Magnetic moments of Pr2Mn2RuIn9 (Cmcm)

The starting structure is that of Sm2Ru3Ga9 (Cmcm), with Sm replaced by Pr, the Ru on one of its sites replaced by Mn, and Ga replaced by In.

VASP relaxed the atoms and the lattice in PBE, with PBE PAW potentials (Mn_pv, Ru_pv, In_d, Pr_3), a 520 eV cutoff, Gaussian smearing of 0.1 eV and 4×4×3 k-points along the computed cell's own vectors. The spins are collinear and spin–orbit coupling is left out, so no moment has an orbital part. An atom's moment is the part within a sphere round it, so the atoms' moments needn't add up to the cell's. In a test, such moments on V to Ni lay typically 0.2 to 0.4 μB from measured ordered moments. In a test, a search of spin orders like the one below ended with antiparallel spins for three in four known antiferromagnets, and with parallel ones for seven in eight ferromagnets.

Computing times, on virtual CPUs of a shared Intel Xeon server
Method | k-points | Work | Runs | Total CPU time
PBE (VASP) | 4×4×3 | 1 cell of 28 atoms, relaxed | 5 | 12 h
A total includes any relaxation, mostly from another method's geometry, and further runs for band edges, spin states, other properties or references, whose cells and meshes can differ.

The 4f electrons of Pr are frozen in the core, as in Pr³⁺, so no computed moment includes theirs. By Hund's rules the free ion has 3.2 μB, from spin and orbit together, and a crystal's field can lower that. The PBE formation energy is against the pure elements, each relaxed by the same method, and has no fitted corrections. In a test on known compounds, such values lay typically 0.05 eV per atom from measured enthalpies, and over 0.18 in one case of ten. It doesn't show whether the crystal is stable against other compounds.

The crystal is orthorhombic, Cmcm (No. 63), with a = 14.485 Å, b = 8.289 Å, c = 10.644 Å. These and the sites are of the conventional cell, and the computed one has 28 atoms.

Element | Site | Position | Spin moment in PBE, without the 4f electrons of Pr (μB)
Mn | 8e | 0.1704, 0, 0 | 3.36
Ru | 4b | 0, 1/2, 0 | −0.23
In | 4c | 0, 0.4034, 1/4 | 0.00
In | 16h | 0.1658, 0.3388, 0.0744 | −0.05
In | 8f | 0, 0.1725, 0.5629 | −0.03
In | 8g | 0.1069, 0.0585, 1/4 | −0.05
Pr | 8g | 0.3305, 0.1736, 1/4 | −0.07

Net spin moment of the 28-atom cell, without the 4f electrons of Pr: PBE gives 12.13 μB
Formation energy: PBE gives −0.164 eV/atom
Volume: PBE gives 22.82 Å³ per atom

In PBE the state given has parallel spins, and no gap or one of under 0.1 eV. Its spins started with sizes of 4 μB on Mn. The crystal was first relaxed from a start with parallel spins, and two other patterns of signs were then tried at that geometry. The first state is the one given. The nearest other had antiparallel spins that cancel, and lay 51 meV per atom of Mn above it. An order that wasn't tried may lie lower. The relaxation kept the symmetry of the atoms and their starting spins. Any distortions of under 0.02 Å were then averaged out.